Relaxed structures: WMo9Ge6

One point defect at a time was put into WMo9Ge6: W-on-Ge antisite (next to 9 Mo and 1 W); N interstitial. The perfect cell has 32 atoms. Its lattice was held, and the atoms relaxed.

WMo9Ge6 (C2), relaxed in r2SCAN:
{"group": "C2", "cell": {"a": 11.025, "b": 9.837, "c": 4.977, "beta": 116.84}, "sites": [["Ge", "2a", 0, 0.4999, 0], ["Ge", "2b", 0, 0.5, 0.5], ["Ge", "4c", 0.1683, 0.1683, 0.415], ["Ge", "4c", 0.1683, 0.8317, 0.9214], ["Mo", "2a", 0, 0, 0], ["Mo", "4c", 0.0769, 0.7301, 0.3282], ["Mo", "4c", 0.0769, 0.2699, 0.8251], ["Mo", "4c", 0.2301, 0.5769, 0.9816], ["Mo", "4c", 0.2301, 0.4231, 0.4785], ["W", "2b", 0, 0.0001, 0.5]]}

WMo9Ge6 (C2), relaxed in PBEsol:
{"group": "C2", "cell": {"a": 10.969, "b": 9.789, "c": 4.951, "beta": 116.83}, "sites": [["Ge", "2a", 0, 0.5, 0], ["Ge", "2b", 0, 0.5, 0.5], ["Ge", "4c", 0.1687, 0.1687, 0.4152], ["Ge", "4c", 0.1687, 0.8313, 0.9221], ["Mo", "2a", 0, 0.9999, 0], ["Mo", "4c", 0.0764, 0.7299, 0.3277], ["Mo", "4c", 0.0764, 0.2701, 0.8249], ["Mo", "4c", 0.2299, 0.4236, 0.4784], ["Mo", "4c", 0.2299, 0.5764, 0.9812], ["W", "2b", 0, 0.0001, 0.5]]}

A neutral W-on-Ge antisite (next to 9 Mo and 1 W) in WMo9Ge6 (C2), 32-atom cell, relaxed in r2SCAN:
32
Lattice="-4.9187 4.9187 2.4885 4.9187 4.9187 2.4885 0 0 -9.9539" pbc="T T T"
Mo 4.913 4.913 -7.456
Ge -3.226 3.234 -6.34
Mo -0.717 2.649 -6.242
Mo 2.239 4.148 -6.209
Mo -2.266 5.661 -6.183
W 3.166 6.658 -6.235
Mo 0.655 7.142 -6.234
Ge -0.023 4.902 -4.967
Mo 2.262 5.633 -3.755
Ge -1.645 1.654 -3.742
Mo 0.786 2.637 -3.744
Mo -2.271 4.145 -3.723
Ge -3.246 6.562 -3.727
Mo -0.731 7.184 -3.701
W -0.002 0.003 -2.488
Mo -4.906 4.913 -2.489
Ge 0.005 4.921 -2.49
W 0.011 9.821 -2.5
Mo -2.266 5.687 -1.263
Mo 0.777 7.202 -1.252
Ge 1.634 1.661 -1.218
Mo -0.716 2.685 -1.234
Mo 2.286 4.148 -1.24
Ge -1.638 8.18 -1.234
Ge 0.021 4.947 -0.012
Mo -2.217 4.262 1.222
Mo -0.787 7.189 1.226
Mo 0.737 2.677 1.268
Ge 3.241 3.26 1.266
Mo 2.255 5.642 1.255
Ge 1.677 8.154 1.323
Ge -0.008 4.928 2.489

A neutral W-on-Ge antisite (next to 9 Mo and 1 W) in WMo9Ge6 (C2), 32-atom cell, relaxed in PBEsol:
32
Lattice="-4.8943 4.8943 2.4755 4.8943 4.8943 2.4755 0 0 -9.902" pbc="T T T"
Mo 4.889 4.889 -7.42
Ge -3.209 3.215 -6.297
Mo -0.709 2.64 -6.206
Mo 2.227 4.13 -6.181
Mo -2.255 5.629 -6.155
W 3.155 6.621 -6.197
Mo 0.652 7.11 -6.203
Ge -0.02 4.881 -4.943
Ge -1.642 1.652 -3.727
Mo 0.776 2.629 -3.724
Mo -2.255 4.132 -3.705
Mo 2.245 5.598 -3.734
Ge -3.225 6.532 -3.704
Mo -0.723 7.148 -3.684
W -0.003 0.006 -2.475
Mo -4.885 4.889 -2.477
Ge 0.004 4.896 -2.476
W 0.008 9.775 -2.484
Mo -2.253 5.651 -1.254
Ge 1.634 1.662 -1.213
Mo -0.711 2.67 -1.227
Mo 2.27 4.137 -1.23
Mo 0.765 7.159 -1.244
Ge -1.636 8.133 -1.224
Ge 0.019 4.918 -0.011
Mo -2.212 4.241 1.217
Mo 2.244 5.609 1.249
Mo -0.772 7.151 1.221
Mo 0.735 2.662 1.258
Ge 3.223 3.24 1.258
Ge 1.671 8.112 1.304
Ge -0.008 4.901 2.475

A neutral N interstitial in WMo9Ge6 (C2), 32-atom cell, relaxed in r2SCAN:
33
Lattice="-4.9187 4.9187 2.4885 4.9187 4.9187 2.4885 0 0 -9.9539" pbc="T T T"
Ge -1.774 1.777 -8.904
Ge -0.027 4.909 -7.469
Mo 0.654 7.178 -6.31
Ge 1.635 1.753 -6.201
Mo -0.824 2.726 -6.234
Mo 2.246 4.257 -6.21
Mo -2.273 5.69 -6.244
W 4.716 5.11 -5.083
Ge -0.025 4.951 -4.978
N -3.904 3.918 -4.191
Ge 1.61 8.224 -4.045
Ge -1.668 1.672 -3.813
Mo 2.217 5.754 -3.765
Mo -0.766 7.187 -3.77
Mo 0.705 2.702 -3.736
Ge 3.19 3.285 -3.732
Mo -2.11 4.246 -3.576
Ge 0.097 4.995 -2.451
Ge 1.613 1.701 -1.253
Mo -0.78 2.685 -1.315
Mo -2.228 5.689 -1.276
Mo 2.259 4.18 -1.236
Mo 0.712 7.056 -1.04
Mo 0 9.835 -0.081
Ge -0.026 4.811 0.027
W 4.887 4.947 -0.044
Mo -2.287 4.254 1.166
Mo 2.214 5.674 1.194
Mo -0.785 7.141 1.233
Mo 0.69 2.636 1.277
Ge 3.206 3.289 1.258
Ge 1.638 8.194 1.286
Mo 4.862 4.971 2.418

A neutral N interstitial in WMo9Ge6 (C2), 32-atom cell, relaxed in PBEsol:
33
Lattice="-4.8943 4.8943 2.4755 4.8943 4.8943 2.4755 0 0 -9.902" pbc="T T T"
Ge -1.772 1.772 -8.862
Mo 0.645 7.144 -6.268
Ge 1.631 1.742 -6.176
Mo -0.814 2.715 -6.196
Mo 2.231 4.239 -6.181
Mo -2.262 5.656 -6.204
W 4.684 5.095 -5.06
Ge -0.02 4.93 -4.951
N -3.887 3.9 -4.18
Ge 1.604 8.181 -4.007
Ge -1.66 1.667 -3.796
Mo 0.704 2.684 -3.721
Ge 3.18 3.267 -3.715
Mo 2.206 5.721 -3.737
Mo -0.758 7.151 -3.738
Mo -2.098 4.222 -3.565
Mo -4.884 4.887 -2.558
Ge 0.092 4.96 -2.44
Mo -0.771 2.672 -1.309
Mo -2.219 5.661 -1.263
Ge 1.61 1.697 -1.241
Mo 2.251 4.166 -1.235
Mo 0.708 7.018 -1.046
Ge -0.029 4.791 0.026
W 4.863 4.922 -0.044
Mo -2.277 4.237 1.167
Mo 2.199 5.641 1.187
Mo -0.779 7.109 1.23
Mo 0.678 2.628 1.263
Ge 3.181 3.267 1.253
Ge 1.634 8.15 1.276
Mo 4.836 4.945 2.403
Ge -0.029 4.888 2.473
